Relaxed structures: RbCaSb

The outermost plane of Ca on both faces of a (100) film of RbCaSb was replaced by Mg, Sr or Ba. The film has 12 atoms in its cell. They relaxed, at the in-plane lattice that an earlier step gave it.

A (100) film of RbCaSb, about 11 Å thick, relaxed in PBEsol (our DFT code):
12
Lattice="5.3271 0 0 0 8.3884 0 0 0 20.9905" pbc="T T F"
Rb 2.664 2.898 6.625
Ca 0 7.738 6.571
Sb 2.664 6.388 6.788
Sb 0 1.493 8.909
Ca 2.664 8.251 9.204
Rb 0 5.181 9.347
Rb 2.664 3.207 11.643
Ca 0 0.137 11.787
Sb 2.664 6.896 12.081
Sb 0 2.001 14.202
Ca 2.664 0.651 14.419
Rb 0 5.49 14.366

A (100) film of RbCaSb, about 11 Å thick, relaxed in r2SCAN (VASP):
12
Lattice="5.3271 0 0 0 8.3884 0 0 0 20.9905" pbc="T T F"
Rb 2.664 2.883 6.519
Ca 0 7.757 6.495
Sb 2.664 6.393 6.703
Sb 0 1.5 8.897
Ca 2.664 8.241 9.178
Rb 0 5.177 9.331
Rb 2.664 3.211 11.66
Ca 0 0.148 11.813
Sb 2.664 6.888 12.094
Sb 0 1.995 14.287
Ca 2.664 0.632 14.496
Rb 0 5.505 14.472

A (100) film of RbCaSb, about 11 Å thick, with Mg for the outermost Ca, relaxed in PBEsol (our DFT code):
12
Lattice="5.3271 0 0 0 8.3884 0 0 0 20.8509" pbc="T T F"
Rb 2.664 2.883 6.415
Sb 2.664 6.57 6.64
Mg 0 7.784 6.902
Sb 0 1.546 8.894
Ca 2.664 8.337 9.113
Rb 0 5.192 9.27
Rb 2.664 3.197 11.581
Ca 0 0.051 11.738
Sb 2.664 6.842 11.957
Mg 2.664 0.604 13.949
Sb 0 1.818 14.211
Rb 0 5.505 14.436

A (100) film of RbCaSb, about 11 Å thick, with Mg for the outermost Ca, relaxed in r2SCAN (VASP):
12
Lattice="5.3271 0 0 0 8.3884 0 0 0 20.8509" pbc="T T F"
Rb 2.664 2.855 6.287
Sb 2.664 6.598 6.558
Mg 0 7.785 6.842
Sb 0 1.54 8.866
Ca 2.664 8.326 9.091
Rb 0 5.179 9.249
Rb 2.664 3.21 11.602
Ca 0 0.062 11.76
Sb 2.664 6.848 11.985
Mg 2.664 0.603 14.009
Sb 0 1.791 14.293
Rb 0 5.534 14.564

A (100) film of RbCaSb, about 11 Å thick, with Sr for the outermost Ca, relaxed in PBEsol (our DFT code):
12
Lattice="5.3271 0 0 0 8.3884 0 0 0 20.8509" pbc="T T F"
Sr 0 7.83 6.239
Rb 2.664 2.905 6.649
Sb 2.664 6.319 6.73
Sb 0 1.492 8.854
Ca 2.664 8.226 9.125
Rb 0 5.214 9.258
Rb 2.664 3.175 11.592
Ca 0 0.162 11.726
Sb 2.664 6.896 11.997
Sb 0 2.069 14.121
Rb 0 5.483 14.202
Sr 2.664 0.559 14.612

A (100) film of RbCaSb, about 11 Å thick, with Sr for the outermost Ca, relaxed in r2SCAN (VASP):
12
Lattice="5.3271 0 0 0 8.3884 0 0 0 20.8509" pbc="T T F"
Sr 0 7.859 6.15
Rb 2.664 2.893 6.56
Sb 2.664 6.328 6.639
Sb 0 1.501 8.844
Ca 2.664 8.214 9.097
Rb 0 5.211 9.24
Rb 2.664 3.177 11.611
Ca 0 0.175 11.753
Sb 2.664 6.887 12.007
Sb 0 2.06 14.211
Rb 0 5.496 14.291
Sr 2.664 0.529 14.7

A (100) film of RbCaSb, about 11 Å thick, with Ba for the outermost Ca, relaxed in PBEsol (our DFT code):
12
Lattice="5.3271 0 0 0 8.3884 0 0 0 20.8509" pbc="T T F"
Ba 0 7.952 5.961
Rb 2.664 2.923 6.742
Sb 2.664 6.316 6.718
Sb 0 1.477 8.858
Ca 2.664 8.212 9.121
Rb 0 5.248 9.231
Rb 2.664 3.141 11.62
Ca 0 0.177 11.729
Sb 2.664 6.911 11.993
Sb 0 2.073 14.133
Rb 0 5.465 14.109
Ba 2.664 0.436 14.889

A (100) film of RbCaSb, about 11 Å thick, with Ba for the outermost Ca, relaxed in r2SCAN (VASP):
12
Lattice="5.3271 0 0 0 8.3884 0 0 0 20.8509" pbc="T T F"
Ba 0 8.011 5.858
Sb 2.664 6.341 6.614
Rb 2.664 2.923 6.668
Sb 0 1.5 8.861
Ca 2.664 8.205 9.09
Rb 0 5.252 9.203
Rb 2.664 3.136 11.648
Ca 0 0.184 11.761
Sb 2.664 6.888 11.99
Sb 0 2.048 14.237
Rb 0 5.465 14.183
Ba 2.664 0.377 14.993
